Relaxed structures: Fe2PCl

A uniaxial stress strained a sheet of Fe2PCl along a shortest lattice vector. Positive strain is tensile. The atoms and the rest of the lattice relaxed, so that the only stress is the imposed one.

A sheet of Fe2PCl, spin-polarized, relaxed in PBE (CP2K):
4
Lattice="3.5032 0 0 0 3.5032 0 0 0 16.413" pbc="T T F"
Cl 1.752 1.752 6.519
Fe 1.752 0 8.276
Fe 0 1.752 8.276
P 0 0 9.766

A sheet of Fe2PCl, -1% uniaxial strain along a shortest lattice vector, spin-polarized, relaxed in PBEsol (VASP) (doubtful: the cells may differ in a second way, such as a distortion that only some of them made, so their differences needn't come from the stated change):
4
Lattice="3.3787 0 0 0 3.4902 0 0 0 16.413" pbc="T T F"
Cl 1.689 1.745 6.599
Fe 1.689 0 8.219
Fe 0 1.745 8.29
P 0 0 9.729

A sheet of Fe2PCl, -1% uniaxial strain along a shortest lattice vector, spin-polarized, relaxed in PBE (CP2K):
4
Lattice="3.4682 0 0 0 3.538 0 0 0 16.413" pbc="T T F"
Cl 1.734 1.769 6.519
Fe 1.734 0 8.26
Fe 0 1.769 8.292
P 0 0 9.765

A sheet of Fe2PCl, -0.5% uniaxial strain along a shortest lattice vector, spin-polarized, relaxed in PBEsol (VASP) (doubtful):
4
Lattice="3.3957 0 0 0 3.4669 0 0 0 16.413" pbc="T T F"
Cl 1.698 1.733 6.597
Fe 1.698 0 8.23
Fe 0 1.733 8.279
P 0 0 9.73

A sheet of Fe2PCl, -0.5% uniaxial strain along a shortest lattice vector, spin-polarized, relaxed in PBE (CP2K):
4
Lattice="3.4857 0 0 0 3.5202 0 0 0 16.413" pbc="T T F"
Cl 1.743 1.76 6.519
Fe 1.743 0 8.268
Fe 0 1.76 8.284
P 0 0 9.766

A sheet of Fe2PCl, +0.5% uniaxial strain along a shortest lattice vector, spin-polarized, relaxed in PBEsol (VASP) (doubtful: the cells may differ in a second way, such as a distortion that only some of them made, so their differences needn't come from the stated change):
4
Lattice="3.4299 0 0 0 3.3401 0 0 0 16.413" pbc="T T F"
Cl 1.715 1.67 6.571
Fe 0 1.67 8.222
Fe 1.715 0 8.282
P 0 0 9.763

A sheet of Fe2PCl, +0.5% uniaxial strain along a shortest lattice vector, spin-polarized, relaxed in PBE (CP2K):
4
Lattice="3.5207 0 0 0 3.4848 0 0 0 16.413" pbc="T T F"
Cl 1.76 1.742 6.518
Fe 1.76 0 8.285
Fe 0 1.742 8.268
P 0 0 9.766

A sheet of Fe2PCl, +1% uniaxial strain along a shortest lattice vector, spin-polarized, relaxed in PBEsol (VASP) (doubtful: the cells may differ in a second way, such as a distortion that only some of them made, so their differences needn't come from the stated change):
4
Lattice="3.4469 0 0 0 3.3136 0 0 0 16.413" pbc="T T F"
Cl 1.723 1.657 6.568
Fe 0 1.657 8.212
Fe 1.723 0 8.292
P 0 0 9.765

A sheet of Fe2PCl, +1% uniaxial strain along a shortest lattice vector, spin-polarized, relaxed in PBE (CP2K):
4
Lattice="3.5382 0 0 0 3.4668 0 0 0 16.413" pbc="T T F"
Cl 1.769 1.733 6.519
Fe 1.769 0 8.292
Fe 0 1.733 8.26
P 0 0 9.766

A sheet of Fe2PCl, +1% uniaxial strain along a shortest lattice vector, other dimensions held, spin-polarized, relaxed in PBEsol (VASP) (doubtful):
4
Lattice="3.4469 0 0 0 3.4128 0 0 0 16.413" pbc="T T F"
Cl 1.723 1.706 6.598
Fe 0 1.706 8.241
Fe 1.723 0 8.267
P 0 0 9.731

A sheet of Fe2PCl, +1% uniaxial strain along a shortest lattice vector, other dimensions held, spin-polarized, relaxed in PBE (CP2K):
4
Lattice="3.5382 0 0 0 3.5032 0 0 0 16.413" pbc="T T F"
Cl 1.769 1.752 6.524
Fe 1.769 0 8.285
Fe 0 1.752 8.27
P 0 0 9.758
